Relaxed structures: TiTaRe3

Hydrostatic pressure was applied to TiTaRe3. The atoms and the lattice relaxed at each pressure.

TiTaRe3 (Fmm2), at 5 GPa, relaxed in r2SCAN (VASP):
{"group": "Fmm2", "cell": {"a": 3.107, "b": 4.493, "c": 21.78}, "sites": [["Re", "4a", 0, 0, 0.3976], ["Re", "4a", 0, 0, 0.6025], ["Re", "4a", 0, 0, 0.7987], ["Ta", "4a", 0, 0, 0.0003], ["Ti", "4a", 0, 0, 0.2009]]}

TiTaRe3 (Fmm2), at 5 GPa, relaxed in PBEsol (VASP):
{"group": "Fmm2", "cell": {"a": 3.086, "b": 4.468, "c": 21.696}, "sites": [["Re", "4a", 0, 0, 0.3975], ["Re", "4a", 0, 0, 0.6028], ["Re", "4a", 0, 0, 0.7983], ["Ta", "4a", 0, 0, 0.0005], ["Ti", "4a", 0, 0, 0.2009]]}

TiTaRe3 (Fmm2), at 10 GPa, relaxed in r2SCAN (VASP):
{"group": "Fmm2", "cell": {"a": 3.091, "b": 4.469, "c": 21.679}, "sites": [["Re", "4a", 0, 0, 0.3976], ["Re", "4a", 0, 0, 0.6026], ["Re", "4a", 0, 0, 0.7985], ["Ta", "4a", 0, 0, 0.0004], ["Ti", "4a", 0, 0, 0.2009]]}

TiTaRe3 (Fmm2), at 10 GPa, relaxed in PBEsol (VASP):
{"group": "Fmm2", "cell": {"a": 3.07, "b": 4.444, "c": 21.596}, "sites": [["Re", "4a", 0, 0, 0.2018], ["Re", "4a", 0, 0, 0.3971], ["Re", "4a", 0, 0, 0.6025], ["Ta", "4a", 0, 0, 0.9995], ["Ti", "4a", 0, 0, 0.7992]]}

TiTaRe3 (Fmm2), at 20 GPa, relaxed in r2SCAN (VASP):
{"group": "Fmm2", "cell": {"a": 3.061, "b": 4.424, "c": 21.494}, "sites": [["Re", "4a", 0, 0, 0.2018], ["Re", "4a", 0, 0, 0.3971], ["Re", "4a", 0, 0, 0.6024], ["Ta", "4a", 0, 0, 0.9995], ["Ti", "4a", 0, 0, 0.7992]]}

TiTaRe3 (Fmm2), at 20 GPa, relaxed in PBEsol (VASP):
{"group": "Fmm2", "cell": {"a": 3.041, "b": 4.4, "c": 21.411}, "sites": [["Re", "4a", 0, 0, 0.3976], ["Re", "4a", 0, 0, 0.6032], ["Re", "4a", 0, 0, 0.7978], ["Ta", "4a", 0, 0, 0.0006], ["Ti", "4a", 0, 0, 0.2008]]}
